Relaxed structures: Nb2W3

Biaxial strain was applied to Nb2W3 in the (001) plane. Positive strain is tensile. Indices refer to the conventional cell of the ordered crystal (Fmmm). On the cubic axes of the simpler crystal in which Nb and W aren't told apart, (001) is of the type {110}. The atoms and the rest of the lattice relaxed, so that the only stress is the imposed one.

Nb2W3 (Fmmm), -3% biaxial strain in the (001) plane, relaxed in PBEsol (VASP):
{"group": "Fmmm", "cell": {"a": 3.094, "b": 4.367, "c": 23.369}, "sites": [["Nb", "8i", 0, 0, 0.1008], ["W", "4b", 0, 0, 0.5], ["W", "8i", 0, 0, 0.2983]]}

Nb2W3 (Fmmm), -1.5% biaxial strain in the (001) plane, relaxed in PBEsol (VASP):
{"group": "Fmmm", "cell": {"a": 3.142, "b": 4.435, "c": 23.018}, "sites": [["Nb", "8i", 0, 0, 0.1008], ["W", "4b", 0, 0, 0.5], ["W", "8i", 0, 0, 0.2982]]}

Nb2W3 (Fmmm), +1.5% biaxial strain in the (001) plane, relaxed in PBEsol (VASP):
{"group": "Fmmm", "cell": {"a": 3.238, "b": 4.57, "c": 22.343}, "sites": [["Nb", "8i", 0, 0, 0.1007], ["W", "4b", 0, 0, 0.5], ["W", "8i", 0, 0, 0.2982]]}

Nb2W3 (Fmmm), +3% biaxial strain in the (001) plane, relaxed in PBEsol (VASP):
{"group": "Fmmm", "cell": {"a": 3.286, "b": 4.638, "c": 22.019}, "sites": [["Nb", "8i", 0, 0, 0.1006], ["W", "4b", 0, 0, 0.5], ["W", "8i", 0, 0, 0.2982]]}

Nb2W3 (Fmmm), +3% biaxial strain in the (001) plane, other dimensions held, relaxed in PBEsol (VASP):
{"group": "Fmmm", "cell": {"a": 3.286, "b": 4.638, "c": 22.681}, "sites": [["Nb", "8i", 0, 0, 0.1008], ["W", "4b", 0, 0, 0.5], ["W", "8i", 0, 0, 0.2979]]}
